Relaxed structures: GaAlAsSb

Biaxial strain was applied to GaAlAsSb in the (0001) plane. Positive strain is tensile. Indices refer to the conventional cell of the ordered crystal (R3m). The atoms and the rest of the lattice relaxed, so that the only stress is the imposed one.

GaAlAsSb (R3m), -0.8% biaxial strain in the (0001) plane, relaxed in PBE:
{"group": "R3m", "cell": {"a": 4.188, "c": 20.812}, "sites": [["Al", "3a", 0, 0, 0.495], ["As", "3a", 0, 0, 0.1252], ["Ga", "3a", 0, 0, 0.0055], ["Sb", "3a", 0, 0, 0.6243]]}

GaAlAsSb (R3m), +0.8% biaxial strain in the (0001) plane, relaxed in PBE:
{"group": "R3m", "cell": {"a": 4.255, "c": 20.66}, "sites": [["Al", "3a", 0, 0, 0.4946], ["As", "3a", 0, 0, 0.1257], ["Ga", "3a", 0, 0, 0.0048], ["Sb", "3a", 0, 0, 0.6249]]}

GaAlAsSb (R3m), +1.6% biaxial strain in the (0001) plane, relaxed in PBE:
{"group": "R3m", "cell": {"a": 4.289, "c": 20.588}, "sites": [["Al", "3a", 0, 0, 0.5056], ["As", "3a", 0, 0, 0.8741], ["Ga", "3a", 0, 0, 0.9955], ["Sb", "3a", 0, 0, 0.3748]]}

GaAlAsSb (R3m), +1.6% biaxial strain in the (0001) plane, other dimensions held, relaxed in PBE:
{"group": "R3m", "cell": {"a": 4.289, "c": 20.735}, "sites": [["Al", "3a", 0, 0, 0.5054], ["As", "3a", 0, 0, 0.8743], ["Ga", "3a", 0, 0, 0.9953], ["Sb", "3a", 0, 0, 0.3749]]}
